Crystal record: Ni3PdGe4 (Cc)

Ni3PdGe4 was built from NiGe (Pnma) by replacing 25% of the Ni by Pd in an ordered pattern.

The geometry is from r2SCAN (500 eV cutoff) under symmetry constraints. Values from PBEsol and the machine-learned potential MACE-MPA-0 follow a separate relaxation.

Computing times, on virtual CPUs of a shared AMD EPYC server
Method | k-points | One run
r2SCAN | 6×6×6 | 3.3 min on 6 CPUs
PBEsol | 6×6×6 | 2.5 min on 4 CPUs
r2SCAN+rVV10 | 6×6×6 | 4.8 min on 2 CPUs
MACE-MPA-0 | n/a | under 1 s on 1 CPU
One run is the wall time to compute the 16-atom cell from scratch, at fixed geometry with those k-points, plus any analysis of its bands, orbitals and charges, which differs between methods.

The properties listed below are for a state with no moment on Ni. The density of states is a broadened average over interpolated bands, and can be 20% or more from the value at the Fermi level itself.

Formation energy (eV/atom): r2SCAN gives −0.276, PBEsol gives −0.382, MACE-MPA-0 gives −0.319
Volume per atom (Å³): r2SCAN gives 14.05, PBEsol gives 13.83, MACE-MPA-0 gives 14.47
Bulk modulus (GPa): MACE-MPA-0 gives 121
Density of states within 0.4 eV of E_F (states/eV per atom): r2SCAN gives 0.31, PBEsol gives 0.31

It has no band gap in r2SCAN, and the states at the Fermi level are mainly Ni d and Ge p.

At 0 K, MACE-MPA-0 finds no imaginary vibration at the zone centre. Its r2SCAN energy of mixing from NiGe and PdGe in the Pnma structure is +27 meV/atom.

data_Ni3PdGe4
_symmetry_space_group_name_H-M 'Cc'
_symmetry_Int_Tables_number 9
_cell_length_a 6.984
_cell_length_b 10.868
_cell_length_c 6.867
_cell_angle_alpha 90
_cell_angle_beta 120.36
_cell_angle_gamma 90
loop_
_atom_site_label
_atom_site_fract_x
_atom_site_fract_y
_atom_site_fract_z
Ni1 0.3468 0.1264 0.1945
Ni2 0.3471 0.6257 0.1914
Pd1 0.4116 0.1225 0.81
Ni3 0.396 0.3788 0.3057
Ge1 0.038 0.2181 0.5924
Ge2 0.046 0.2744 0.0761
Ge3 0.2165 0.5351 0.4206
Ge4 0.198 0.03 0.4093